Relaxed structures: ZrH

In ZrH, a fraction x of the H atoms was replaced by F. Every composition used one cell of 8 atoms with 4 of these sites, and the atoms and the lattice relaxed.

Zr4H3F (I-42m), relaxed in PBEsol (VASP):
{"group": "I-42m", "cell": {"a": 4.633, "c": 10.057}, "sites": [["F", "2a", 0, 0, 0], ["H", "2b", 0, 0, 0.5], ["H", "4e", 0, 0, 0.2464], ["Zr", "8i", 0.2429, 0.2429, 0.3672]]}

Zr2HF (P-4m2), relaxed in r2SCAN (VASP):
{"group": "P-4m2", "cell": {"a": 3.291, "c": 5.357}, "sites": [["F", "1b", 0.5, 0.5, 0], ["H", "1c", 0.5, 0.5, 0.5], ["Zr", "2g", 0, 0.5, 0.7168]]}

Zr2HF (P-4m2), relaxed in PBEsol (VASP):
{"group": "P-4m2", "cell": {"a": 3.234, "c": 5.394}, "sites": [["F", "1b", 0.5, 0.5, 0], ["H", "1c", 0.5, 0.5, 0.5], ["Zr", "2g", 0, 0.5, 0.7159]]}

Zr4HF3 (I-42m), unstable to distortion according to a learned potential, relaxed in PBEsol (VASP):
{"group": "I-42m", "cell": {"a": 4.937, "c": 9.867}, "sites": [["F", "2a", 0, 0, 0], ["F", "4e", 0, 0, 0.2373], ["H", "2b", 0, 0, 0.5], ["Zr", "8i", 0.2277, 0.2277, 0.6115]]}

ZrF (P42/mmc), relaxed in r2SCAN (VASP):
{"group": "P4_2/mmc", "cell": {"a": 3.762, "c": 4.585}, "sites": [["F", "2f", 0.5, 0.5, 0.25], ["Zr", "2d", 0, 0.5, 0.5]]}

ZrF (P42/mmc), relaxed in PBEsol (VASP):
{"group": "P4_2/mmc", "cell": {"a": 3.736, "c": 4.544}, "sites": [["F", "2f", 0.5, 0.5, 0.25], ["Zr", "2d", 0, 0.5, 0.5]]}
